Relaxed structures: CsZnAs

Films of CsZnAs with (010) faces were cut to different thicknesses. Each has the bulk's composition, and bare surfaces. Indices refer to the conventional cell of the ordered crystal (C2/m). The in-plane lattice was held at the bulk's, and all atoms relaxed.

CsZnAs (C2/m), relaxed in HSE06:
{"group": "C2/m", "cell": {"a": 14.624, "b": 4.24, "c": 6.813, "beta": 105.79}, "sites": [["As", "4i", 0.1339, 0.5, 0.7937], ["Cs", "4i", 0.0871, 0, 0.3064], ["Zn", "4i", 0.215, 0, 0.8942]]}

CsZnAs (C2/m), relaxed in PBEsol:
{"group": "C2/m", "cell": {"a": 14.227, "b": 4.17, "c": 6.644, "beta": 105.46}, "sites": [["As", "4i", 0.1312, 0.5, 0.789], ["Cs", "4i", 0.088, 0, 0.3054], ["Zn", "4i", 0.2159, 0, 0.8935]]}

The (010) surface of CsZnAs (C2/m), 4.2 Å film, relaxed in HSE06:
12
Lattice="14.3502 0.042 0 -1.3675 6.6757 0 0 0 15.0849" pbc="T T F"
Cs 12.655 1.456 5.715
Cs 0.328 5.261 5.715
As 1.897 2.14 6.025
As 11.086 4.578 6.025
Zn 4.154 1.703 6.743
Zn 8.829 5.015 6.743
Zn 2.337 1.656 8.342
Zn 10.645 5.062 8.342
As 4.594 1.219 9.06
As 8.388 5.499 9.06
Cs 8.186 1.945 9.37
Cs 4.796 4.773 9.37

The (010) surface of CsZnAs (C2/m), 4.2 Å film, relaxed in PBEsol:
12
Lattice="14.0051 0.0007 0 -1.3532 6.505 0 0 0 15.0849" pbc="T T F"
Cs 12.415 1.353 5.959
As 1.938 2.179 5.957
As 10.714 4.326 5.957
Cs 0.237 5.152 5.959
Zn 4.081 1.508 6.795
Zn 8.571 4.998 6.795
Zn 2.245 1.745 8.29
Zn 10.407 4.761 8.29
As 4.388 1.074 9.128
Cs 7.916 1.9 9.126
Cs 4.736 4.606 9.126
As 8.264 5.432 9.128

The (010) surface of CsZnAs (C2/m), 4.2 Å film, relaxed in r2SCAN:
12
Lattice="14.3125 0.0165 0 -1.3756 6.6162 0 0 0 15.0849" pbc="T T F"
Cs 12.684 1.395 5.926
Cs 0.253 5.238 5.926
As 1.984 2.214 5.979
As 10.953 4.419 5.979
Zn 4.142 1.555 6.783
Zn 8.795 5.077 6.783
Zn 2.326 1.761 8.301
Zn 10.61 4.872 8.301
As 4.484 1.102 9.106
As 8.453 5.531 9.106
Cs 8.097 1.938 9.158
Cs 4.84 4.695 9.158

The (010) surface of CsZnAs (C2/m), 6.3 Å film, relaxed in HSE06:
18
Lattice="14.3502 0.042 0 -1.3675 6.6757 0 0 0 17.1698" pbc="T T F"
Cs 8.432 1.85 6.306
As 1.831 2.351 6.261
As 11.152 4.366 6.261
Cs 4.551 4.868 6.306
Zn 3.788 1.477 7.16
Zn 9.195 5.241 7.16
As 5.574 0.929 8.585
Cs 12.866 1.244 8.585
Zn 1.82 2.577 8.585
Zn 11.163 4.141 8.585
Cs 0.116 5.474 8.585
As 7.409 5.789 8.585
Zn 3.788 1.477 10.009
Zn 9.195 5.241 10.009
Cs 8.432 1.85 10.864
As 1.831 2.351 10.909
As 11.152 4.366 10.909
Cs 4.551 4.868 10.864

The (010) surface of CsZnAs (C2/m), 6.3 Å film, relaxed in PBEsol:
18
Lattice="14.0051 0.0007 0 -1.3532 6.505 0 0 0 17.1698" pbc="T T F"
Cs 8.243 1.78 6.324
As 1.739 2.235 6.273
As 10.913 4.271 6.273
Cs 4.408 4.726 6.324
Zn 3.695 1.421 7.199
Zn 8.957 5.085 7.199
As 5.507 0.929 8.585
Cs 12.562 1.198 8.585
Zn 1.774 2.483 8.585
Zn 10.878 4.023 8.585
Cs 0.09 5.308 8.585
As 7.145 5.576 8.585
Zn 3.695 1.421 9.971
Zn 8.957 5.085 9.971
Cs 8.243 1.78 10.845
Cs 4.408 4.726 10.845
As 1.739 2.235 10.897
As 10.913 4.271 10.897

The (010) surface of CsZnAs (C2/m), 6.3 Å film, relaxed in r2SCAN:
18
Lattice="14.3125 0.0165 0 -1.3756 6.6162 0 0 0 17.1698" pbc="T T F"
Cs 8.405 1.813 6.31
As 1.806 2.291 6.274
As 11.131 4.342 6.274
Cs 4.532 4.819 6.31
Zn 3.758 1.465 7.189
Zn 9.178 5.168 7.189
As 5.559 0.968 8.585
Cs 12.842 1.239 8.585
Zn 1.826 2.521 8.585
Zn 11.111 4.112 8.585
Cs 0.095 5.393 8.585
As 7.378 5.665 8.585
Zn 3.758 1.465 9.981
Zn 9.178 5.168 9.981
Cs 8.405 1.813 10.86
As 1.806 2.291 10.895
As 11.131 4.342 10.895
Cs 4.532 4.819 10.86

The (010) surface of CsZnAs (C2/m), 8.3 Å film, relaxed in HSE06:
24
Lattice="14.3502 0.042 0 -1.3675 6.6757 0 0 0 19.2546" pbc="T T F"
Cs 8.765 2.026 5.743
Cs 4.217 4.692 5.743
As 5.567 1.208 7.181
As 7.416 5.51 7.181
Zn 3.354 1.79 7.381
Zn 9.628 4.927 7.381
As 1.266 2.702 7.516
As 11.717 4.015 7.516
Cs 12.671 0.986 8.963
Cs 0.311 5.732 8.963
Zn 5.102 0.845 9.426
Zn 7.881 5.873 9.426
Zn 1.389 2.514 9.829
Zn 11.593 4.204 9.829
Cs 8.17 2.415 10.291
Cs 4.813 4.303 10.291
As 5.226 0.657 11.739
As 7.757 6.061 11.739
Zn 3.137 1.568 11.874
Zn 9.846 5.149 11.874
As 0.925 2.151 12.074
As 12.058 4.566 12.074
Cs 12.076 1.375 13.511
Cs 0.907 5.343 13.511

The (010) surface of CsZnAs (C2/m), 8.3 Å film, relaxed in PBEsol:
24
Lattice="14.0051 0.0007 0 -1.3532 6.505 0 0 0 19.2546" pbc="T T F"
Cs 8.64 1.982 5.745
Cs 4.011 4.524 5.745
As 5.48 1.176 7.149
As 7.172 5.33 7.149
Zn 3.266 1.692 7.426
Zn 9.386 4.814 7.426
As 1.213 2.652 7.595
As 11.438 3.854 7.595
Cs 12.365 0.919 9.179
Cs 0.287 5.587 9.179
Zn 4.955 0.797 9.367
Zn 7.697 5.709 9.367
Zn 1.371 2.456 9.887
Zn 11.281 4.05 9.887
Cs 7.966 2.335 10.076
Cs 4.686 4.171 10.076
As 5.113 0.601 11.659
As 7.539 5.905 11.659
Zn 3.06 1.561 11.829
Zn 9.592 4.944 11.829
As 0.846 2.077 12.106
As 11.806 4.429 12.106
Cs 11.691 1.272 13.51
Cs 0.961 5.234 13.51

The (010) surface of CsZnAs (C2/m), 8.3 Å film, relaxed in r2SCAN:
24
Lattice="14.3125 0.0165 0 -1.3756 6.6162 0 0 0 19.2546" pbc="T T F"
Cs 8.782 2.043 5.711
Cs 4.155 4.59 5.711
As 5.561 1.166 7.176
As 7.376 5.466 7.176
Zn 3.356 1.717 7.414
Zn 9.581 4.915 7.414
As 1.305 2.677 7.564
As 11.632 3.956 7.564
Cs 12.652 0.977 9.133
Cs 0.285 5.656 9.133
Zn 5.041 0.829 9.399
Zn 7.896 5.803 9.399
Zn 1.427 2.487 9.856
Zn 11.51 4.146 9.856
Cs 8.129 2.356 10.122
Cs 4.808 4.277 10.122
As 5.163 0.639 11.691
As 7.774 5.993 11.691
Zn 3.113 1.599 11.841
Zn 9.824 5.034 11.841
As 0.908 2.15 12.079
As 12.029 4.483 12.079
Cs 11.999 1.29 13.544
Cs 0.938 5.343 13.544

The (010) surface of CsZnAs (C2/m), 10.4 Å film, relaxed in HSE06:
30
Lattice="14.3502 0.042 0 -1.3675 6.6757 0 0 0 21.3395" pbc="T T F"
As 1.864 2.653 6.372
As 11.119 4.065 6.372
Cs 8.188 1.785 6.517
Cs 4.795 4.933 6.517
Zn 3.777 1.622 7.202
Zn 9.206 5.096 7.202
Cs 12.822 1.189 7.615
Cs 0.161 5.529 7.615
As 5.346 0.903 8.691
Zn 1.776 2.476 8.704
Zn 11.207 4.242 8.704
As 7.637 5.814 8.691
Zn 3.854 1.069 10.67
As 1.336 1.336 10.67
Cs 8.109 2.119 10.67
Cs 4.873 4.599 10.67
As 11.646 5.382 10.67
Zn 9.129 5.648 10.67
As 5.346 0.903 12.649
Zn 1.776 2.476 12.636
Zn 11.207 4.242 12.636
As 7.637 5.814 12.649
Cs 12.822 1.189 13.725
Cs 0.161 5.529 13.725
Zn 3.777 1.622 14.138
Zn 9.206 5.096 14.138
Cs 8.188 1.785 14.823
Cs 4.795 4.933 14.823
As 1.864 2.653 14.968
As 11.119 4.065 14.968

The (010) surface of CsZnAs (C2/m), 10.4 Å film, relaxed in PBEsol:
30
Lattice="14.0051 0.0007 0 -1.3532 6.505 0 0 0 21.3395" pbc="T T F"
As 1.836 2.499 6.36
As 10.815 4.007 6.36
Cs 7.963 1.753 6.604
Cs 4.689 4.753 6.604
Zn 3.732 1.441 7.134
Zn 8.92 5.065 7.134
Cs 12.535 1.243 7.856
Cs 0.117 5.262 7.856
Zn 1.946 2.335 8.694
Zn 10.706 4.17 8.694
As 5.179 0.851 8.794
As 7.472 5.655 8.794
Zn 3.6 1.032 10.67
As 1.13 1.447 10.67
Cs 7.938 2.083 10.67
Cs 4.714 4.423 10.67
As 11.522 5.059 10.67
Zn 9.052 5.474 10.67
As 5.179 0.851 12.546
As 7.472 5.655 12.546
Zn 1.946 2.335 12.646
Zn 10.706 4.17 12.646
Cs 12.535 1.243 13.483
Cs 0.117 5.262 13.483
Zn 3.732 1.441 14.206
Zn 8.92 5.065 14.206
Cs 7.963 1.753 14.735
Cs 4.689 4.753 14.735
As 1.836 2.499 14.98
As 10.815 4.007 14.98

The (010) surface of CsZnAs (C2/m), 10.4 Å film, relaxed in r2SCAN:
30
Lattice="14.3125 0.0165 0 -1.3756 6.6162 0 0 0 21.3395" pbc="T T F"
As 1.882 2.584 6.343
As 11.055 4.049 6.343
Cs 8.135 1.777 6.527
Cs 4.802 4.856 6.527
Zn 3.766 1.536 7.166
Zn 9.171 5.097 7.166
Cs 12.807 1.218 7.832
Cs 0.13 5.415 7.832
As 5.275 0.872 8.727
Zn 1.903 2.458 8.662
Zn 11.034 4.174 8.662
As 7.662 5.761 8.727
Zn 3.776 1.075 10.67
As 1.292 1.516 10.67
Cs 8.093 2.102 10.67
Cs 4.844 4.531 10.67
As 11.645 5.117 10.67
Zn 9.161 5.558 10.67
As 5.275 0.872 12.612
As 7.662 5.761 12.612
Zn 1.903 2.458 12.677
Zn 11.034 4.174 12.677
Cs 12.807 1.218 13.508
Cs 0.13 5.415 13.508
Zn 3.766 1.536 14.173
Zn 9.171 5.097 14.173
Cs 8.135 1.777 14.812
Cs 4.802 4.856 14.812
As 1.882 2.584 14.997
As 11.055 4.049 14.997
